Relaxed structures: PbTiO3

Biaxial strain was applied to PbTiO3 in the (110) plane. Positive strain is tensile. The atoms and the rest of the lattice relaxed, so that the only stress is the imposed one.

PbTiO3 (P4mm), -1.2% biaxial strain in the (110) plane, relaxed in PBE (Quantum ESPRESSO):
{"group": "Cmm2", "cell": {"a": 5.361, "b": 5.455, "c": 4.694}, "sites": [["O", "2a", 0, 0, 0.5031], ["O", "4c", 0.25, 0.25, 0.0219], ["Pb", "2b", 0, 0.5, 0.6823], ["Ti", "2a", 0, 0, 0.1307]]}

PbTiO3 (P4mm), -2.4% biaxial strain in the (110) plane, relaxed in PBE (Quantum ESPRESSO):
{"group": "Cmm2", "cell": {"a": 5.296, "b": 5.486, "c": 4.637}, "sites": [["O", "2a", 0, 0, 0.508], ["O", "4c", 0.25, 0.25, 0.0227], ["Pb", "2b", 0, 0.5, 0.6766], ["Ti", "2a", 0, 0, 0.13]]}

PbTiO3 (P4mm), -3.6% biaxial strain in the (110) plane, relaxed in PBE (Quantum ESPRESSO):
{"group": "Cmm2", "cell": {"a": 5.231, "b": 5.52, "c": 4.58}, "sites": [["O", "2a", 0, 0, 0.5127], ["O", "4c", 0.25, 0.25, 0.0236], ["Pb", "2b", 0, 0.5, 0.671], ["Ti", "2a", 0, 0, 0.1291]]}

PbTiO3 (P4mm), -3.6% biaxial strain in the (110) plane, other dimensions held, relaxed in PBE (Quantum ESPRESSO):
{"group": "Cmm2", "cell": {"a": 5.231, "b": 5.427, "c": 4.58}, "sites": [["O", "2a", 0, 0, 0.5152], ["O", "4c", 0.25, 0.25, 0.0233], ["Pb", "2b", 0, 0.5, 0.6675], ["Ti", "2a", 0, 0, 0.1306]]}
